Orthorhombic CsAgO2 from first principles

This crystal was built from KAgO2 (Pmmm) by replacing K by Cs.

HSE06: hybrid DFT (VASP), gave the structure
r2SCAN: meta-GGA DFT (VASP), relaxed for itself
SevenNet-l3i5+D3(BJ): machine-learned potential, relaxed for itself

Computing times, on virtual CPUs of a shared Intel Xeon server
Method | k-points | One run
HSE06 (VASP) | 5×4×3 | 5 min on 2 CPUs
r2SCAN (VASP) | 10×8×5 | 1.8 min on 1 CPU
SCAN (VASP) | 10×8×5 | 2.4 min on 1 CPU
r2SCAN0 (VASP) | 5×5×3 | 2.6 min on 4 CPUs
SevenNet-l3i5+D3(BJ) | n/a | under 1 s on 1 CPU
One run is the wall time to compute the 4-atom cell from scratch, at fixed geometry with those k-points, plus any analysis of its bands, orbitals and charges, which differs between methods. Semilocal runs correct the energies, forces and stresses of HSE06 (VASP) for a coarse k-mesh, and a single run's time leaves them out.

A machine-learned potential finds that this structure, once disturbed, distorts and gains at least 110 meV per atom. The HSE06 k-mesh is coarse, which can put its gap about 0.05 eV off.

The crystal is orthorhombic (Pmmm). Its primitive cell in JSON:
{"lattice_angstrom": [[3.1405, 0.0, 0.0], [0.0, 4.1174, 0.0], [0.0, 0.0, 6.1649]], "species": ["O", "O", "Cs", "Ag"], "fractional": [[0.5, 0.5, 0.2929], [0.5, 0.5, 0.7071], [0.0, 0.0, 0.0], [0.0, 0.5, 0.5]]}

Band gap (eV): HSE06 gives 2.18, r2SCAN gives 0.80
Formation energy (eV/atom): HSE06 gives −0.448, r2SCAN gives −0.708, SevenNet-l3i5+D3(BJ) gives −0.609
Volume per atom (Å³): HSE06 gives 19.93, r2SCAN gives 19.68, SevenNet-l3i5+D3(BJ) gives 19.91
Bulk modulus (GPa): SevenNet-l3i5+D3(BJ) gives 46

In HSE06 the gap is indirect. r2SCAN0 typically makes a semiconductor's gap 0.7 eV too wide. The hybrid r2SCAN0 in the program VASP disagrees on the band gap, giving 3.09 eV. LDA in the program VASP disagrees on the volume per atom, giving 18.04 Å³.

At 0 K, HSE06 finds no imaginary vibration at the zone centre, though N12 in the program VASP finds it unstable, with imaginary vibration at the zone centre (down to 28i cm⁻¹).